Relaxed structures: CaC2

Films of CaC2 with (010) faces were cut to different thicknesses. Each has the bulk's composition, and bare surfaces. The in-plane lattice was held at the bulk's, and all atoms relaxed.

CaC2 (C2/c), relaxed in PBEsol (Quantum ESPRESSO):
{"group": "C2/c", "cell": {"a": 6.517, "b": 4.076, "c": 7.293, "beta": 106.02}, "sites": [["C", "8f", 0.2147, 0.3605, 0.939], ["Ca", "4e", 0, 0.1715, 0.25]]}

The (010) surface of CaC2 (C2/c), 4.1 Å film, relaxed in PBEsol (Quantum ESPRESSO):
12
Lattice="7.2937 0.0007 0 -1.7973 6.2646 0 0 0 15.944" pbc="T T F"
C 3.594 1.468 6.492
C 5.549 4.797 6.492
Ca 5.47 0.001 6.836
C 2.74 1.529 7.415
C -0.89 4.736 7.415
Ca 0.925 3.132 7.765
Ca 4.572 3.133 8.179
C 6.387 1.53 8.529
C 2.757 4.736 8.529
Ca 1.823 0 9.108
C -0.053 1.468 9.452
C 1.902 4.797 9.452

The (010) surface of CaC2 (C2/c), 6.1 Å film, relaxed in PBEsol (Quantum ESPRESSO):
18
Lattice="7.2937 0.0007 0 -1.7973 6.2646 0 0 0 17.9869" pbc="T T F"
C 3.692 1.603 6.614
C 5.452 4.662 6.614
Ca 5.47 0.001 6.667
C 2.728 1.547 7.428
C -0.879 4.718 7.428
Ca 0.925 3.132 7.477
C 6.578 1.341 8.469
C 2.565 4.925 8.469
Ca 4.572 3.133 8.714
Ca 1.823 0 9.273
C -0.183 1.792 9.517
C 2.033 4.473 9.517
Ca 5.47 0.001 10.509
C 3.667 1.586 10.559
C 5.477 4.679 10.559
Ca 0.925 3.132 11.32
C 2.703 1.53 11.373
C -0.854 4.735 11.373

The (010) surface of CaC2 (C2/c), 8.2 Å film, relaxed in PBEsol (Quantum ESPRESSO):
24
Lattice="7.2937 0.0007 0 -1.7973 6.2646 0 0 0 20.0298" pbc="T T F"
C 3.687 1.589 6.566
C 5.456 4.677 6.566
Ca 5.47 0.001 6.741
C 2.718 1.535 7.371
C -0.869 4.73 7.371
Ca 0.925 3.132 7.583
Ca 4.572 3.133 8.549
C 6.526 1.334 8.556
C 2.618 4.932 8.556
Ca 1.823 0 9.149
C -0.094 1.774 9.526
C 1.944 4.491 9.526
C 3.553 1.774 10.504
C 5.59 4.492 10.504
Ca 5.47 0.001 10.881
C 2.879 1.333 11.474
Ca 0.925 3.132 11.481
C -1.029 4.932 11.474
Ca 4.572 3.133 12.447
C 6.365 1.535 12.658
C 2.778 4.731 12.658
Ca 1.823 0 13.289
C 0.041 1.588 13.464
C 1.809 4.676 13.464
